Crystal record: Ba2Zn2SnAs (P-6m2)

This crystal was built from Ba2Au2SnAs (P-6m2) by replacing Au by Zn.

How was it computed?
Our DFT code relaxed the cell in r2SCAN, with our DFT code's soft PAW datasets, plane waves to 500 eV, Gaussian smearing of 0.1 eV. A copy was also relaxed with PBEsol (our DFT code).

Computing times, on virtual CPUs of a shared AMD EPYC server
Method | k-points | One run
r2SCAN (our DFT code) | 9×9×4 | 63 s on 1 CPU
PBEsol (our DFT code) | 9×9×4 | 33 s on 1 CPU
rMS-RPBEl (VASP) | 9×9×4 | not given
TPSS (VASP) | 9×9×4 | not given
HSE06 (our DFT code) | 7×7×3 | 44 s on 4 CPUs
One run is the wall time to compute the 6-atom cell from scratch, at fixed geometry with those k-points, plus any analysis of its bands, orbitals and charges, which differs between methods.

The plasma energy is the unscreened one, from the bands' slopes on the Fermi surface, which was sampled on a fine grid of its own, and not on the k-mesh. It is not the plasmon's energy, which is shifted by transitions between bands. Among metals that have been measured, Drude fits to optical data mostly come within 10% of such values for simple and noble metals. They are up to about 40% lower for transition metals and their compounds, and lower still for strongly correlated ones. The mean over directions is a root mean square, and can be far from the value in any one direction: here the values in the basal plane and along c differ by a factor of up to 3.4. The product ρλ of resistivity and mean free path follows from the Fermi surface alone, which was sampled on a fine grid of its own, and not on the k-mesh. It assumes one mean free path λ for all electrons, and gives neither ρ nor λ by itself. The smaller it is, the less resistivity a thin film's or wire's surfaces add. As a guide to real films it is rough: among metals that have been measured, fits to resistivity against thickness match it for some, and are larger for most, at times tenfold. The mean over directions is a harmonic one, and can be far from the value in any one direction: here the values in the basal plane and along c differ by a factor of up to 7.0.

Where are the atoms?
The crystal is hexagonal (P-6m2). Its primitive cell in extended XYZ format, in Å:
6
Lattice="4.5487 0 0 -2.2743 3.9393 0 0 0 9.8562" pbc="T T T"
As 2.274 1.313 0
Sn 0 2.626 4.928
Ba 0 0 2.439
Ba 0 0 7.418
Zn 0 2.626 0
Zn 2.274 1.313 4.928

What does the calculation predict?
Method | Formation energy (eV/atom) | Volume per atom (Å³) | Drude plasma energy (mean over directions), in eV | Resistivity times mean free path, ρλ (mean over directions), in 10⁻¹⁶ Ω m²
r2SCAN | −0.703 | 29.43 | 3.07 | 20.5
PBEsol | −0.603 | 28.27 | 3.24 | 18.7

It has no band gap in r2SCAN. It has none in HSE06 either.

What is known of its stability?
At 0 K, PBEsol finds an imaginary vibration in a supercell of 108 atoms, which may only come from too few k-points.